Computed properties of V3Si2 (P4/mbm)

V3Si2 was derived from Nb3Si2 (P4/mbm) by replacing Nb by V.

How was it computed?
Structure relaxed by PBEsol in our DFT code. Relaxed separately: the hybrid HSE06 (our DFT code).

Computing times, on virtual CPUs of a shared AMD EPYC server
Method | k-points | One run
PBEsol (our DFT code) | 5×5×9 | 28 s on 1 CPU
r2SCAN (our DFT code) | 5×5×9 | 36 s on 1 CPU
rMS-RPBEl (VASP) | 5×5×9 | not given
HSE06 (our DFT code) | 5×5×9 | 52 s on 4 CPUs
One run is the wall time to compute the 10-atom cell from scratch, at fixed geometry with those k-points, plus any analysis of its bands, orbitals and charges, which differs between methods.

PBEsol: This metal's shear constants change too much with the k-mesh or smearing to give. The resistivity is only the part that phonons cause in a perfect, ordered crystal, by the Boltzmann equation with harmonic phonons and no thermal expansion. In tests, half of 74 compounds measured 1.1 to 2 times r2SCAN's value, or 1.2 to 2.1 times PBEsol's, in part from their defects. A quarter measured more, carbides often several times as much, and a few about a third less than was computed. With a mean free path under about 3 nm a real metal's resistivity begins to saturate. That is left out, and may be why PBEsol puts titanium's and vanadium's about 25% high. The mean over directions is the inverse of the mean conductivity, and is near a polycrystal's value. HSE06 tends to make a metal's bands too wide and its moments too large, so a GGA is often nearer to measurement.

Where are the atoms?
The crystal is tetragonal (P4/mbm). Its primitive cell in extended XYZ format, in Å:
10
Lattice="6.3159 0 0 0 6.3159 0 0 0 3.2121" pbc="T T T"
Si 2.325 5.483 0
Si 3.991 0.833 0
Si 0.833 2.325 0
Si 5.483 3.991 0
V 0 0 0
V 3.158 3.158 0
V 1.069 4.227 1.606
V 5.247 2.089 1.606
V 2.089 1.069 1.606
V 4.227 5.247 1.606

What does the calculation predict?
Property | PBEsol | HSE06
Formation energy (eV/atom) | −0.553 | −0.612
Volume per atom (Å³) | 12.81 | 12.75
Resistivity from phonons at 300 K (mean over directions), in μΩ cm | 69.8 | n/a
Bulk modulus (GPa) | 200 | n/a

It has no band gap in PBEsol, and the states at the Fermi level are mainly V d. It has none in HSE06 either.

What is known of its stability?
At 0 K, PBEsol finds no imaginary vibration in a supercell of 160 atoms, though HSE06 finds it unstable, with imaginary vibration at the zone centre (down to 182i cm⁻¹).